Relaxed structures: ZnCr2S4

In ZnCr2S4, every Cr atom was replaced by Al, Sc, Fe or Co. Each began in the structure of ZnCr2S4, and the atoms and the lattice relaxed within its symmetry.

ZnFe2S4 (Fd-3m), spin-polarized, relaxed in PBEsol (VASP):
{"group": "Fd-3m", "origin": 2, "cell": {"a": 9.526}, "sites": [["Fe", "16c", 0, 0, 0], ["S", "32e", 0.0142, 0.0142, 0.2358], ["Zn", "8b", 0.125, 0.125, 0.625]]}

ZnAl2S4 (Fd-3m), held on the lattice of ZnCr2S4, relaxed in PBEsol (VASP):
{"group": "Fd-3m", "origin": 2, "cell": {"a": 9.881}, "sites": [["Al", "16c", 0, 0, 0], ["S", "32e", 0.0088, 0.0088, 0.2412], ["Zn", "8b", 0.125, 0.125, 0.625]]}
